Relaxed structures: Sc2O3

In Sc2O3, one Sc atom in 16 (site 1 of 2) was replaced by Ca, Sr or Lu. All runs used one cell of 40 atoms, in which the atoms and the lattice relaxed.

Sc2O3 (Ia-3), relaxed in r2SCAN:
{"group": "Ia-3", "cell": {"a": 9.836}, "sites": [["O", "48e", 0.1085, 0.1545, 0.6188], ["Sc", "8b", 0.25, 0.25, 0.25], ["Sc", "24d", 0, 0.25, 0.4641]]}

Sc2O3 (Ia-3), relaxed in r2SCAN+D3(BJ)-ATM:
{"group": "Ia-3", "cell": {"a": 9.815}, "sites": [["O", "48e", 0.1084, 0.1546, 0.6189], ["Sc", "8b", 0.25, 0.25, 0.25], ["Sc", "24d", 0, 0.25, 0.4641]]}

Ca substituting for Sc (site 1 of 2) in Sc2O3 (Ia-3), 1 in 16, relaxed in r2SCAN:
{"group": "R-3", "cell": {"a": 14.0, "c": 8.536}, "sites": [["Ca", "3b", 0, 0, 0.5], ["O", "18f", 0.0022, 0.7271, 0.7661], ["O", "18f", 0.0066, 0.4807, 0.2571], ["O", "18f", 0.0639, 0.162, 0.888], ["O", "18f", 0.0768, 0.9076, 0.3796], ["Sc", "9d", 0, 0.5, 0.5], ["Sc", "18f", 0.0094, 0.7704, 0.5245], ["Sc", "18f", 0.0723, 0.1795, 0.1434]]}

Ca substituting for Sc (site 1 of 2) in Sc2O3 (Ia-3), 1 in 16, relaxed in PBEsol:
{"group": "R-3", "cell": {"a": 13.932, "c": 8.494}, "sites": [["Ca", "3a", 0, 0, 0], ["O", "18f", 0.0022, 0.7271, 0.2661], ["O", "18f", 0.0066, 0.4808, 0.757], ["O", "18f", 0.0639, 0.1621, 0.388], ["O", "18f", 0.0768, 0.9078, 0.8797], ["Sc", "9e", 0, 0.5, 0], ["Sc", "18f", 0.0095, 0.7707, 0.0248], ["Sc", "18f", 0.0721, 0.1796, 0.6431]]}

Ca substituting for Sc (site 1 of 2) in Sc2O3 (Ia-3), 1 in 16, relaxed in r2SCAN+D3(BJ)-ATM:
{"group": "R-3", "cell": {"a": 13.968, "c": 8.52}, "sites": [["Ca", "3b", 0, 0, 0.5], ["O", "18f", 0.0022, 0.727, 0.766], ["O", "18f", 0.0066, 0.4807, 0.2571], ["O", "18f", 0.0639, 0.162, 0.8879], ["O", "18f", 0.0766, 0.9076, 0.3795], ["Sc", "9d", 0, 0.5, 0.5], ["Sc", "18f", 0.0093, 0.7704, 0.5246], ["Sc", "18f", 0.0723, 0.1795, 0.1433]]}

Ca substituting for Sc (site 1 of 2) in Sc2O3 (Ia-3), 1 in 16, relaxed in HSE06:
{"group": "R-3", "cell": {"a": 13.987, "c": 8.526}, "sites": [["Ca", "3b", 0, 0, 0.5], ["O", "18f", 0.0022, 0.7272, 0.7662], ["O", "18f", 0.0067, 0.4809, 0.2571], ["O", "18f", 0.064, 0.162, 0.8883], ["O", "18f", 0.077, 0.9076, 0.3795], ["Sc", "9d", 0, 0.5, 0.5], ["Sc", "18f", 0.0093, 0.7704, 0.5244], ["Sc", "18f", 0.0724, 0.1796, 0.1434]]}

Sr substituting for Sc (site 1 of 2) in Sc2O3 (Ia-3), 1 in 16, relaxed in r2SCAN:
{"group": "R-3", "cell": {"a": 14.08, "c": 8.54}, "sites": [["O", "18f", 0.0035, 0.7274, 0.2679], ["O", "18f", 0.0056, 0.4805, 0.7586], ["O", "18f", 0.0637, 0.1611, 0.3864], ["O", "18f", 0.0796, 0.9019, 0.8783], ["Sc", "9e", 0, 0.5, 0], ["Sc", "18f", 0.0079, 0.7668, 0.0251], ["Sc", "18f", 0.0729, 0.1803, 0.6422], ["Sr", "3a", 0, 0, 0]]}

Sr substituting for Sc (site 1 of 2) in Sc2O3 (Ia-3), 1 in 16, relaxed in PBEsol:
{"group": "R-3", "cell": {"a": 14.011, "c": 8.498}, "sites": [["O", "18f", 0.0034, 0.7275, 0.7678], ["O", "18f", 0.0056, 0.4807, 0.2583], ["O", "18f", 0.0637, 0.1612, 0.8865], ["O", "18f", 0.0795, 0.9022, 0.3785], ["Sc", "9d", 0, 0.5, 0.5], ["Sc", "18f", 0.0081, 0.7672, 0.5256], ["Sc", "18f", 0.0726, 0.1803, 0.1419], ["Sr", "3b", 0, 0, 0.5]]}

Sr substituting for Sc (site 1 of 2) in Sc2O3 (Ia-3), 1 in 16, relaxed in r2SCAN+D3(BJ)-ATM:
{"group": "R-3", "cell": {"a": 14.048, "c": 8.524}, "sites": [["O", "18f", 0.0035, 0.7273, 0.2679], ["O", "18f", 0.0056, 0.4805, 0.7586], ["O", "18f", 0.0637, 0.161, 0.3863], ["O", "18f", 0.0794, 0.9018, 0.8781], ["Sc", "9e", 0, 0.5, 0], ["Sc", "18f", 0.0079, 0.7668, 0.0253], ["Sc", "18f", 0.0729, 0.1803, 0.6422], ["Sr", "3a", 0, 0, 0]]}

Sr substituting for Sc (site 1 of 2) in Sc2O3 (Ia-3), 1 in 16, relaxed in HSE06:
{"group": "R-3", "cell": {"a": 14.062, "c": 8.532}, "sites": [["O", "18f", 0.0034, 0.7275, 0.268], ["O", "18f", 0.0057, 0.4808, 0.7587], ["O", "18f", 0.0638, 0.1611, 0.3869], ["O", "18f", 0.0797, 0.9022, 0.8782], ["Sc", "9e", 0, 0.5, 0], ["Sc", "18f", 0.0079, 0.7671, 0.025], ["Sc", "18f", 0.073, 0.1803, 0.6423], ["Sr", "3a", 0, 0, 0]]}

Lu substituting for Sc (site 1 of 2) in Sc2O3 (Ia-3), 1 in 16, relaxed in r2SCAN:
{"group": "R-3", "cell": {"a": 13.97, "c": 8.53}, "sites": [["Lu", "3a", 0, 0, 0], ["O", "18f", 0.0012, 0.7272, 0.2643], ["O", "18f", 0.0078, 0.4813, 0.7556], ["O", "18f", 0.0639, 0.1629, 0.3892], ["O", "18f", 0.0743, 0.9133, 0.8807], ["Sc", "9e", 0, 0.5, 0], ["Sc", "18f", 0.011, 0.7713, 0.0245], ["Sc", "18f", 0.0719, 0.1793, 0.6416]]}

Lu substituting for Sc (site 1 of 2) in Sc2O3 (Ia-3), 1 in 16, relaxed in PBEsol:
{"group": "R-3", "cell": {"a": 13.903, "c": 8.49}, "sites": [["Lu", "3a", 0, 0, 0], ["O", "18f", 0.0013, 0.7273, 0.2642], ["O", "18f", 0.0077, 0.4813, 0.7556], ["O", "18f", 0.0639, 0.1629, 0.3892], ["O", "18f", 0.0743, 0.9132, 0.8807], ["Sc", "9e", 0, 0.5, 0], ["Sc", "18f", 0.0112, 0.7716, 0.0248], ["Sc", "18f", 0.0717, 0.1794, 0.6413]]}

Lu substituting for Sc (site 1 of 2) in Sc2O3 (Ia-3), 1 in 16, relaxed in r2SCAN+D3(BJ)-ATM:
{"group": "R-3", "cell": {"a": 13.94, "c": 8.512}, "sites": [["Lu", "3a", 0, 0, 0], ["O", "18f", 0.0012, 0.7271, 0.2642], ["O", "18f", 0.0077, 0.4812, 0.7556], ["O", "18f", 0.0638, 0.1628, 0.3891], ["O", "18f", 0.0742, 0.9132, 0.8806], ["Sc", "9e", 0, 0.5, 0], ["Sc", "18f", 0.011, 0.7713, 0.0245], ["Sc", "18f", 0.0719, 0.1793, 0.6416]]}

Lu substituting for Sc (site 1 of 2) in Sc2O3 (Ia-3), 1 in 16, relaxed in HSE06:
{"group": "R-3", "cell": {"a": 13.96, "c": 8.52}, "sites": [["Lu", "3a", 0, 0, 0], ["O", "18f", 0.0012, 0.7274, 0.2647], ["O", "18f", 0.0079, 0.4816, 0.7557], ["O", "18f", 0.0638, 0.1629, 0.3896], ["O", "18f", 0.0748, 0.9133, 0.8807], ["Sc", "9e", 0, 0.5, 0], ["Sc", "18f", 0.011, 0.7712, 0.0245], ["Sc", "18f", 0.0719, 0.1794, 0.6414]]}
